Crystal record: Y2Fe2CGe2 (C2/m)

The starting structure is a calculated one, made by putting other elements into a structure from the Materials Project or the Crystallography Open Database and relaxing it with the learned potential PET-OMat.

Method
We optimised the atoms and lattice with plane-wave r2SCAN in VASP, keeping the symmetry. For comparison we relaxed it with PBEsol (GPAW), the machine-learned potential MACE-MPA-0 and BEEF-vdW (VASP).

Computing times, on virtual CPUs of a shared Intel Xeon server
Method | k-points | One run
r2SCAN (VASP) | 10×10×7 | not given
r2SCAN (GPAW) | 10×10×7 | 7.1 min on 8 CPUs
PBEsol (GPAW) | 10×10×7 | 3 min on 8 CPUs
BEEF-vdW (VASP) | 10×10×7 | not given
r2SCAN+rVV10 (VASP) | 10×10×7 | not given
MACE-MPA-0 | n/a | under 1 s on 1 CPU
PBEsol+DMFT (w2dynamics) | 10×10×10 | not given
One run is the wall time to compute the 7-atom cell from scratch, at fixed geometry with those k-points, plus any analysis of its bands, orbitals and charges, which differs between methods. DMFT's k-points and times are for primitive cells, which can have fewer atoms, and one run covers its bands and all the iterations of its loop.

The properties listed below are for a state with no moment on Fe. The formation energy's elemental references include diamond-cubic C. BEEF-vdW is a GGA with nonlocal correlation for dispersion forces, fitted with surface chemistry in mind. The density of states is a broadened average over interpolated bands, and can be 20% or more from the value at the Fermi level itself.

Structure
data_Y2Fe2CGe2
_symmetry_space_group_name_H-M 'C2/m'
_symmetry_Int_Tables_number 12
_cell_length_a 10.654
_cell_length_b 3.959
_cell_length_c 6.797
_cell_angle_alpha 90
_cell_angle_beta 128.61
_cell_angle_gamma 90
loop_
_atom_site_label
_atom_site_fract_x
_atom_site_fract_y
_atom_site_fract_z
C1 0 0 0
Fe1 0.1954 0 0.0892
Ge1 0.1663 0 0.715
Y1 0.5558 0 0.2892

Properties
Property | Method and value
Formation energy (eV/atom) | r2SCAN gives −0.569, PBEsol gives −0.699, MACE-MPA-0 gives −0.634, BEEF-vdW gives −0.588
Volume per atom (Å³) | r2SCAN gives 16.00, PBEsol gives 15.65, MACE-MPA-0 gives 16.21, BEEF-vdW gives 16.25
Bulk modulus (GPa) | MACE-MPA-0 gives 105
Density of states at E_F (states/eV per atom) | r2SCAN gives 0.49, PBEsol gives 0.53, BEEF-vdW gives 0.56

It has no band gap in r2SCAN, and the states at the Fermi level are mainly Fe d. Dynamical mean-field theory (PBEsol+DMFT in w2dynamics; U = 6.6 eV and J = 0.82 eV on Fe d) describes the paramagnet at 600 K. Such results depend on U and J. The paramagnet is a Fermi liquid. It has a mass enhancement of 1.2 and no large unscreened d moment.

Stability
At 0 K, MACE-MPA-0 finds no imaginary vibration in a supercell of 56 atoms.